Relaxed structures: MoSeTe

In a sheet of MoSeTe, every Mo atom was replaced by W or Re. Each began in the structure of MoSeTe, and the atoms and the in-plane lattice relaxed within its symmetry.

A sheet of ReSeTe, unstable to distortion according to a learned potential, relaxed in PBEsol (VASP):
6
Lattice="3.613 0 0 0 5.9309 0 0 0 16.7398" pbc="T T F"
Te 0 1.97 6.622
Se 1.806 4.923 6.919
Re 1.806 1.015 8.359
Re 0 3.981 8.381
Se 0 1.958 9.82
Te 1.806 4.935 10.117
